Relaxed structures: Sr2SiO4

In Sr2SiO4, every Sr atom was replaced by Mg, Cd or Ba. Each began in the structure of Sr2SiO4, and the atoms and the lattice relaxed within its symmetry.

Sr2SiO4 (Fddd), relaxed in r2SCAN+D3(BJ)-ATM:
{"group": "Fddd", "origin": 2, "cell": {"a": 6.387, "b": 10.148, "c": 12.931}, "sites": [["O", "32h", 0.0261, 0.276, 0.9423], ["Si", "8b", 0.125, 0.125, 0.625], ["Sr", "16f", 0.125, 0.3099, 0.125]]}

Mg2SiO4 (Fddd), relaxed in r2SCAN:
{"group": "Fddd", "origin": 2, "cell": {"a": 5.827, "b": 9.288, "c": 10.772}, "sites": [["Mg", "16f", 0.125, 0.3181, 0.125], ["O", "32h", 0.0334, 0.2622, 0.9532], ["Si", "8b", 0.125, 0.125, 0.625]]}

Mg2SiO4 (Fddd), relaxed in PBEsol:
{"group": "Fddd", "origin": 2, "cell": {"a": 5.829, "b": 9.304, "c": 10.798}, "sites": [["Mg", "16f", 0.125, 0.3181, 0.125], ["O", "32h", 0.0339, 0.2614, 0.9533], ["Si", "8b", 0.125, 0.125, 0.625]]}

Mg2SiO4 (Fddd), relaxed in r2SCAN+D3(BJ)-ATM:
{"group": "Fddd", "origin": 2, "cell": {"a": 5.803, "b": 9.26, "c": 10.753}, "sites": [["Mg", "16f", 0.125, 0.3177, 0.125], ["O", "32h", 0.0339, 0.2619, 0.9531], ["Si", "8b", 0.125, 0.125, 0.625]]}

Cd2SiO4 (Fddd), relaxed in r2SCAN:
{"group": "Fddd", "origin": 2, "cell": {"a": 6.014, "b": 9.815, "c": 11.87}, "sites": [["Cd", "16f", 0.125, 0.3093, 0.125], ["O", "32h", 0.0306, 0.2709, 0.9488], ["Si", "8b", 0.125, 0.125, 0.625]]}

Cd2SiO4 (Fddd), relaxed in PBEsol:
{"group": "Fddd", "origin": 2, "cell": {"a": 6.003, "b": 9.829, "c": 11.82}, "sites": [["Cd", "16f", 0.125, 0.3103, 0.125], ["O", "32h", 0.0309, 0.27, 0.9495], ["Si", "8b", 0.125, 0.125, 0.625]]}

Cd2SiO4 (Fddd), relaxed in r2SCAN+D3(BJ)-ATM:
{"group": "Fddd", "origin": 2, "cell": {"a": 5.996, "b": 9.774, "c": 11.861}, "sites": [["Cd", "16f", 0.125, 0.3088, 0.125], ["O", "32h", 0.0308, 0.2706, 0.9488], ["Si", "8b", 0.125, 0.125, 0.625]]}

Ba2SiO4 (Fddd), relaxed in r2SCAN:
{"group": "Fddd", "origin": 2, "cell": {"a": 6.718, "b": 10.592, "c": 13.754}, "sites": [["Ba", "16f", 0.125, 0.3082, 0.125], ["O", "32h", 0.019, 0.2812, 0.9398], ["Si", "8b", 0.125, 0.125, 0.625]]}

Ba2SiO4 (Fddd), relaxed in PBEsol:
{"group": "Fddd", "origin": 2, "cell": {"a": 6.682, "b": 10.526, "c": 13.644}, "sites": [["Ba", "16f", 0.125, 0.3089, 0.125], ["O", "32h", 0.0205, 0.2798, 0.9403], ["Si", "8b", 0.125, 0.125, 0.625]]}

Ba2SiO4 (Fddd), relaxed in r2SCAN+D3(BJ)-ATM:
{"group": "Fddd", "origin": 2, "cell": {"a": 6.701, "b": 10.546, "c": 13.725}, "sites": [["Ba", "16f", 0.125, 0.3076, 0.125], ["O", "32h", 0.0191, 0.2809, 0.94], ["Si", "8b", 0.125, 0.125, 0.625]]}

Ba2SiO4 (Fddd), held on the lattice of Sr2SiO4, relaxed in r2SCAN:
{"group": "Fddd", "origin": 2, "cell": {"a": 6.404, "b": 10.189, "c": 12.958}, "sites": [["Ba", "16f", 0.125, 0.3037, 0.125], ["O", "32h", 0.0208, 0.2778, 0.9422], ["Si", "8b", 0.125, 0.125, 0.625]]}

Ba2SiO4 (Fddd), held on the lattice of Sr2SiO4, relaxed in PBEsol:
{"group": "Fddd", "origin": 2, "cell": {"a": 6.385, "b": 10.152, "c": 12.879}, "sites": [["Ba", "16f", 0.125, 0.3046, 0.125], ["O", "32h", 0.0222, 0.2765, 0.9424], ["Si", "8b", 0.125, 0.125, 0.625]]}

Ba2SiO4 (Fddd), held on the lattice of Sr2SiO4, relaxed in r2SCAN+D3(BJ)-ATM:
{"group": "Fddd", "origin": 2, "cell": {"a": 6.387, "b": 10.148, "c": 12.93}, "sites": [["Ba", "16f", 0.125, 0.3031, 0.125], ["O", "32h", 0.0207, 0.2775, 0.9424], ["Si", "8b", 0.125, 0.125, 0.625]]}
